Trigonal K2Na3CuSb2 from first principles

This crystal was built from K5CuSb2 (R-3m) by replacing 60% of the K by Na in an ordered pattern.

The geometry is from PBEsol (VASP, 500 eV cutoff) under symmetry constraints. Single-point runs followed with the hybrid PBE0 (VASP) and r2SCAN (GPAW). Values from the machine-learned potential SevenNet-0 follow a separate relaxation.

Computing times, on virtual CPUs of a shared server
Method | k-points | One run
PBEsol (VASP) | 5×5×5 | not given
r2SCAN (GPAW) | 5×5×5 | 14 min on 4 CPUs
PBE0 (VASP) | 3×3×3 | not given
SevenNet-0 | n/a | under 1 s on 1 CPU
One run is the wall time to compute the 8-atom cell from scratch, at fixed geometry with those k-points, plus any analysis of its bands, orbitals and charges, which differs between methods.

data_K2Na3CuSb2
_symmetry_space_group_name_H-M 'R3m'
_symmetry_Int_Tables_number 160
_cell_length_a 5.465
_cell_length_b 5.465
_cell_length_c 27.117
_cell_angle_alpha 90
_cell_angle_beta 90
_cell_angle_gamma 120
loop_
_atom_site_label
_atom_site_fract_x
_atom_site_fract_y
_atom_site_fract_z
K1 0 0 0.4988
Na1 0 0 0.6251
K2 0 0 0.362
Na2 0 0 0.776
Na3 0 0 0.2201
Cu1 0 0 0.0058
Sb1 0 0 0.915
Sb2 0 0 0.0971

Property | Method and value
Band gap (eV) | PBEsol gives 0.66, PBE0 gives 1.99, r2SCAN gives 1.23
Formation energy (eV/atom) | PBEsol gives −0.345, SevenNet-0 gives −0.377
Volume per atom (Å³) | PBEsol gives 29.23, SevenNet-0 gives 30.33
Bulk modulus (GPa) | SevenNet-0 gives 16
Harmonic-mean electron mass (m_e) | PBEsol gives 0.156
Harmonic-mean hole mass (m_e) | PBEsol gives 0.43

In PBEsol the gap is indirect; the valence edge is mainly Sb p and Cu d; the conduction edge is mainly Sb s, Cu d and Na s. Local-orbital PBE+D3(BJ) in the program CP2K has no result, as it failed a test of convergence.

At 0 K, PBEsol finds no imaginary vibration at the zone centre. Its PBEsol energy of mixing from K5CuSb2 and Na5CuSb2 in the R-3m structure is −17 meV/atom.